Relaxed structures: SrYCuS3

Films of SrYCuS3 with (010) faces were cut to different thicknesses. Each has the bulk's composition, and bare surfaces. Indices refer to the conventional cell of the ordered crystal (P21/m). The in-plane lattice was held at the bulk's, and all atoms relaxed.

SrYCuS3 (P21/m), relaxed in HSE06:
{"group": "P2_1/m", "cell": {"a": 8.258, "b": 3.931, "c": 8.636, "beta": 103.57}, "sites": [["Cu", "2e", 0.0844, 0.75, 0.5872], ["S", "2e", 0.1078, 0.75, 0.8635], ["S", "2e", 0.2145, 0.25, 0.5121], ["S", "2e", 0.4373, 0.25, 0.1617], ["Sr", "2e", 0.1867, 0.75, 0.2366], ["Y", "2e", 0.3286, 0.25, 0.8314]]}

The (010) surface of SrYCuS3 (P21/m), 3.9 Å film, relaxed in r2SCAN:
12
Lattice="8.6292 0.0026 0 -1.9441 8.042 0 0 0 14.9369" pbc="T T F"
S -0.526 7.403 5.859
S -0.407 2.886 6.138
Cu 1.54 7.88 6.604
Y 0.329 5.245 6.972
Sr 5.466 6.694 6.972
S 3.963 1.93 7.409
S 2.722 6.115 7.528
Sr 1.219 1.35 7.965
Y 6.357 2.799 7.964
Cu 5.145 0.165 8.333
S 7.092 5.159 8.799
S 7.211 0.642 9.078

The (010) surface of SrYCuS3 (P21/m), 3.9 Å film, relaxed in PBEsol:
12
Lattice="8.5208 -0.0001 0 -1.9222 7.9352 0 0 0 14.9369" pbc="T T F"
S -0.517 7.316 5.832
S -0.412 2.79 6.179
Cu 1.523 7.77 6.596
Y 0.324 5.162 6.934
Sr 5.391 6.646 6.944
S 3.909 1.907 7.408
S 2.689 6.028 7.529
Sr 1.207 1.289 7.993
Y 6.275 2.773 8.003
Cu 5.076 0.165 8.341
S 7.011 5.145 8.758
S 7.115 0.619 9.105

The (010) surface of SrYCuS3 (P21/m), 3.9 Å film, relaxed in HSE06:
12
Lattice="8.6351 0.0063 0 -1.942 8.0269 0 0 0 14.9369" pbc="T T F"
S -0.559 7.38 5.86
S -0.42 2.909 6.123
Cu 1.56 7.885 6.54
Y 0.323 5.249 6.977
Sr 5.472 6.662 7.023
S 3.969 1.934 7.445
S 2.724 6.099 7.492
Sr 1.221 1.371 7.914
Y 6.37 2.785 7.96
Cu 5.133 0.148 8.397
S 7.113 5.124 8.813
S 7.252 0.653 9.076

The (010) surface of SrYCuS3 (P21/m), 5.8 Å film, relaxed in r2SCAN:
18
Lattice="8.6292 0.0026 0 -1.9441 8.042 0 0 0 16.8737" pbc="T T F"
S 4.928 0.92 5.842
S 0.362 3.525 6.463
Sr 5.013 6.87 6.519
S -0.717 7.252 6.523
Y 6.605 2.758 6.627
Cu 1.465 7.597 6.741
Cu 4.981 0.553 8.437
S 7.244 0.973 8.437
Sr 1.454 1.575 8.437
S 5.807 4.545 8.437
Y 0.023 5.464 8.437
S 2.619 6.29 8.437
Cu 1.465 7.597 10.133
Y 6.605 2.758 10.247
S 0.362 3.525 10.411
Sr 5.013 6.87 10.355
S -0.717 7.252 10.351
S 4.928 0.92 11.032

The (010) surface of SrYCuS3 (P21/m), 5.8 Å film, relaxed in PBEsol:
18
Lattice="8.5208 -0.0001 0 -1.9222 7.9352 0 0 0 16.8737" pbc="T T F"
S 4.812 0.928 5.965
S 0.387 3.473 6.478
S -0.729 7.144 6.532
Sr 4.939 6.79 6.553
Y 6.529 2.738 6.654
Cu 1.437 7.424 6.819
Cu 4.932 0.614 8.437
S 7.202 0.963 8.437
Sr 1.474 1.561 8.437
S 5.731 4.505 8.437
Y 0.005 5.376 8.437
S 2.602 6.178 8.437
Cu 1.437 7.424 10.054
Y 6.529 2.738 10.22
Sr 4.939 6.79 10.32
S -0.729 7.144 10.341
S 0.387 3.473 10.395
S 4.812 0.928 10.909

The (010) surface of SrYCuS3 (P21/m), 7.7 Å film, relaxed in r2SCAN:
24
Lattice="8.6292 0.0026 0 -1.9441 8.042 0 0 0 18.8106" pbc="T T F"
S 5.086 0.826 5.854
S 0.472 3.412 6.379
S -0.519 7.227 6.422
Sr 5.165 6.818 6.694
Cu 1.668 7.501 6.75
Y 6.707 2.602 6.796
Sr 1.676 1.53 8.196
Y 0.146 5.369 8.165
S 6.061 4.533 8.407
Cu 5.029 0.606 8.527
S 2.698 6.269 8.538
S 7.338 0.894 8.665
S -0.653 7.15 10.146
S 3.987 1.775 10.273
Cu 1.656 7.439 10.284
S 0.624 3.512 10.404
Y 6.539 2.676 10.646
Sr 5.009 6.515 10.614
Y -0.022 5.443 12.015
Cu 5.017 0.543 12.061
Sr 1.52 1.226 12.117
S 7.204 0.818 12.389
S 6.213 4.632 12.432
S 1.599 7.218 12.957

The (010) surface of SrYCuS3 (P21/m), 7.7 Å film, relaxed in PBEsol:
24
Lattice="8.5208 -0.0001 0 -1.9222 7.9352 0 0 0 18.8106" pbc="T T F"
S 4.975 0.818 5.952
S 0.471 3.365 6.402
S -0.537 7.112 6.446
Sr 5.091 6.727 6.74
Y 6.617 2.573 6.835
Cu 1.633 7.334 6.818
Sr 1.671 1.501 8.189
Y 0.132 5.283 8.198
S 5.964 4.476 8.439
Cu 4.977 0.615 8.526
S 2.671 6.167 8.558
S 7.27 0.875 8.683
S -0.671 7.06 10.128
S 3.928 1.768 10.252
Cu 1.622 7.32 10.284
S 0.635 3.46 10.372
Y 6.466 2.653 10.613
Sr 4.927 6.434 10.621
Cu 4.966 0.601 11.993
Y -0.018 5.362 11.975
Sr 1.508 1.208 12.07
S 7.136 0.823 12.365
S 6.128 4.57 12.409
S 1.624 7.117 12.858

The (010) surface of SrYCuS3 (P21/m), 7.7 Å film, relaxed in HSE06:
24
Lattice="8.6351 0.0063 0 -1.942 8.0269 0 0 0 18.8106" pbc="T T F"
S 5.159 0.826 5.816
S 0.503 3.415 6.395
S -0.545 7.208 6.43
Cu 1.661 7.505 6.626
Sr 5.171 6.803 6.704
Y 6.753 2.6 6.787
Sr 1.67 1.517 8.209
Y 0.159 5.368 8.171
S 6.087 4.515 8.396
Cu 5.031 0.61 8.489
S 2.705 6.265 8.536
S 7.36 0.906 8.664
S -0.667 7.127 10.146
S 3.988 1.768 10.275
Cu 1.662 7.424 10.322
S 0.606 3.518 10.414
Y 6.534 2.665 10.64
Sr 5.024 6.516 10.601
Y -0.06 5.434 12.024
Sr 1.522 1.23 12.106
Cu 5.032 0.528 12.184
S 7.238 0.826 12.38
S 6.19 4.619 12.415
S 1.534 7.207 12.995
